Ba2CdF6 (I4/mmm)

This crystal was built from Ba2CoF6 (I4/mmm) by replacing Co by Cd.

Method
Structure relaxed by r2SCAN in the program VASP. Also run on that structure: the hybrid HSE06 (VASP). Relaxed separately: PBEsol (VASP) and the machine-learned potential SevenNet-0.

Computing times, on virtual CPUs of a shared Intel Xeon server
Method | k-points | One run
r2SCAN (VASP) | 8×8×8 | not given
r2SCAN (GPAW) | 8×8×8 | 11 min on 8 CPUs
PBEsol (VASP) | 8×8×8 | not given
TASK (VASP) | 8×8×8 | not given
HSE06 (VASP) | 4×4×4 | not given
HSE06+BSE (VASP) | 5×5×5 | not given
SevenNet-0 | n/a | under 1 s on 1 CPU
One run is the wall time to compute the 9-atom cell from scratch, at fixed geometry with those k-points, plus any analysis of its bands, orbitals and charges, which differs between methods. The time of a method with +BSE in its name includes its semilocal bands and screening, but not the run whose gap it borrows.

A machine-learned potential finds that this structure, once disturbed, distorts and gains at least 64 meV per atom.

Structure
The crystal is tetragonal (I4/mmm). Its primitive cell in POSCAR format:
Ba2CdF6
1.0
0 -4.4237 0
-4.4237 0 0
2.2119 -2.2119 -7.6337
F Cd Ba
6 1 2
Direct
0.5 0 0
0 0.5 0
0.75 0.75 0.5
0.25 0.25 0.5
0.1411 0.8589 0.7178
0.8589 0.1411 0.2822
0 0 0
0.3392 0.6608 0.3217
0.6608 0.3392 0.6783

Cd has 6 F at 2.15 to 2.21 Å.

Stability
At 0 K, SevenNet-0 finds it unstable, with imaginary vibration at the zone centre (down to 51i cm⁻¹).

Properties
Band gap (eV): r2SCAN gives 4.77, HSE06 gives 6.06, PBEsol gives 3.99
Formation energy (eV/atom): r2SCAN gives −3.558, PBEsol gives −3.251
Volume per atom (Å³): r2SCAN gives 16.60, PBEsol gives 16.35, SevenNet-0 gives 17.69
Harmonic-mean electron mass (m_e): r2SCAN gives 0.573, PBEsol gives 0.543

In r2SCAN the gap is indirect; the valence edge is mainly F p and Cd d. Excitons were added by the Bethe-Salpeter equation (HSE06+BSE, in VASP), on r2SCAN bands moved rigidly to the gap of HSE06. In tests, such excitons' binding energies lay 10 to 90% above those of published calculations. The ions are held still. In a polar crystal their screening weakens the real binding, at times severalfold if it is well under 1 eV. The equation's k-mesh and limited bands can put its refractive index 5% off, or 10% near the absorption edge. HSE06's gap is often 1 to 3 eV too narrow in a wide-gap crystal, and about 1 eV in a thin film, which puts the excitons too low by as much, and an index up to 15% too high. In HSE06+BSE, the lowest direct exciton's binding energy is 1.39 eV, the lowest bright exciton's energy is 5.65 eV and the mean refractive index at 589 nm is 1.62. The binding energy counts from the smallest direct gap, and that exciton is dark or weak.